Computed properties of SrTiRu6Si4 (P6/mmm)

This crystal was derived from SrHfRu6Si4 (P6/mmm; itself made from LaRu3Si2 by substitution) by replacing Hf by Ti.

Method
We optimised the atoms and lattice with plane-wave PBEsol in GPAW, keeping the symmetry. For comparison we relaxed it with the machine-learned potential SevenNet-0.

Computing times, on virtual CPUs of a shared server
Method | k-points | One run
PBEsol (GPAW) | 7×7×5 | 2.6 min on 4 CPUs
SevenNet-0 | n/a | under 1 s on 1 CPU
One run is the wall time to compute the 12-atom cell from scratch, at fixed geometry with those k-points, plus any analysis of its bands, orbitals and charges, which differs between methods.

A machine-learned potential finds that this structure, once disturbed, distorts and gains at least 68 meV per atom. The density of states is a broadened average over interpolated bands, and can be 20% or more from the value at the Fermi level itself.

Structure
data_SrTiRu6Si4
_symmetry_space_group_name_H-M 'P6/mmm'
_symmetry_Int_Tables_number 191
_cell_length_a 5.454
_cell_length_b 5.454
_cell_length_c 7.284
_cell_angle_alpha 90
_cell_angle_beta 90
_cell_angle_gamma 120
loop_
_atom_site_label
_atom_site_fract_x
_atom_site_fract_y
_atom_site_fract_z
Si1 0.3333 0.6667 0
Si2 0.3333 0.6667 0.5
Sr1 0 0 0
Ru1 0 0.5 0.2563
Ti1 0 0 0.5

Properties
Method | Formation energy (eV/atom) | Volume per atom (Å³) | Density of states within 0.4 eV of E_F (states/eV per atom)
PBEsol | −0.313 | 15.63 | 0.93
SevenNet-0 | −0.417 | 16.04 | n/a

It has no band gap in PBEsol, and the states at the Fermi level are mainly Ru d.

Stability
At 0 K, SevenNet-0 finds it unstable, with imaginary vibration at the zone centre (down to 122i cm⁻¹).